Relaxed structures: In5Ga3P8

In In5Ga3P8, every P atom was replaced by N or Bi. Each began in the structure of In5Ga3P8, and the atoms and the lattice relaxed within its symmetry.

In5Ga3N8 (C2/m), unstable to distortion according to a learned potential, relaxed in r2SCAN:
{"group": "C2/m", "cell": {"a": 11.033, "b": 6.382, "c": 5.497, "beta": 109.24}, "sites": [["Ga", "2a", 0, 0, 0], ["Ga", "4h", 0, 0.2463, 0.5], ["In", "2b", 0, 0.5, 0], ["In", "4e", 0.25, 0.25, 0], ["In", "4i", 0.249, 0, 0.5007], ["N", "4i", 0.1142, 0, 0.7488], ["N", "4i", 0.1191, 0.5, 0.7346], ["N", "8j", 0.1158, 0.2406, 0.2529]]}

In5Ga3N8 (C2/m), unstable to distortion according to a learned potential, relaxed in PBEsol:
{"group": "C2/m", "cell": {"a": 11.02, "b": 6.386, "c": 5.487, "beta": 109.17}, "sites": [["Ga", "2a", 0, 0, 0], ["Ga", "4h", 0, 0.2464, 0.5], ["In", "2b", 0, 0.5, 0], ["In", "4e", 0.25, 0.25, 0], ["In", "4i", 0.249, 0, 0.5011], ["N", "4i", 0.1154, 0, 0.7522], ["N", "4i", 0.1203, 0.5, 0.737], ["N", "8j", 0.1141, 0.2404, 0.256]]}

In5Ga3N8 (C2/m), unstable to distortion according to a learned potential, relaxed in HSE06:
{"group": "C2/m", "cell": {"a": 11.0, "b": 6.358, "c": 5.483, "beta": 109.28}, "sites": [["Ga", "2a", 0, 0, 0], ["Ga", "4h", 0, 0.2464, 0.5], ["In", "2b", 0, 0.5, 0], ["In", "4e", 0.25, 0.25, 0], ["In", "4i", 0.249, 0, 0.5005], ["N", "4i", 0.1143, 0, 0.7483], ["N", "4i", 0.1189, 0.5, 0.7343], ["N", "8j", 0.1163, 0.2408, 0.2521]]}

In5Ga3N8 (C2/m), unstable to distortion according to a learned potential, relaxed in HSE12:
{"group": "C2/m", "cell": {"a": 10.971, "b": 6.339, "c": 5.469, "beta": 109.31}, "sites": [["Ga", "2a", 0, 0, 0], ["Ga", "4h", 0, 0.2463, 0.5], ["In", "2b", 0, 0.5, 0], ["In", "4e", 0.25, 0.25, 0], ["In", "4i", 0.2491, 0, 0.5006], ["N", "4i", 0.1142, 0, 0.7477], ["N", "4i", 0.1187, 0.5, 0.7339], ["N", "8j", 0.1166, 0.2408, 0.2516]]}

In5Ga3Bi8 (C2/m), relaxed in PBEsol:
{"group": "C2/m", "cell": {"a": 15.736, "b": 8.222, "c": 7.262, "beta": 106.59}, "sites": [["Bi", "4i", 0.1119, 0, 0.7459], ["Bi", "4i", 0.1182, 0.5, 0.7308], ["Bi", "8j", 0.1172, 0.2365, 0.251], ["Ga", "2a", 0, 0, 0], ["Ga", "4h", 0, 0.2517, 0.5], ["In", "2b", 0, 0.5, 0], ["In", "4e", 0.25, 0.25, 0], ["In", "4i", 0.2473, 0.5, 0.4794]]}

In5Ga3Bi8 (C2/m), relaxed in HSE06:
{"group": "C2/m", "cell": {"a": 15.583, "b": 8.528, "c": 7.312, "beta": 108.69}, "sites": [["Bi", "4i", 0.1112, 0, 0.7461], ["Bi", "4i", 0.1194, 0.5, 0.7315], ["Bi", "8j", 0.1172, 0.2376, 0.2509], ["Ga", "2a", 0, 0, 0], ["Ga", "4h", 0, 0.2521, 0.5], ["In", "2b", 0, 0.5, 0], ["In", "4e", 0.25, 0.25, 0], ["In", "4i", 0.2475, 0.5, 0.4799]]}

In5Ga3Bi8 (C2/m), relaxed in HSE12:
{"group": "C2/m", "cell": {"a": 15.502, "b": 8.53, "c": 7.314, "beta": 108.93}, "sites": [["Bi", "4i", 0.1115, 0, 0.7464], ["Bi", "4i", 0.1196, 0.5, 0.7319], ["Bi", "8j", 0.1174, 0.2379, 0.2509], ["Ga", "2a", 0, 0, 0], ["Ga", "4h", 0, 0.2518, 0.5], ["In", "2b", 0, 0.5, 0], ["In", "4e", 0.25, 0.25, 0], ["In", "4i", 0.2475, 0.5, 0.4806]]}
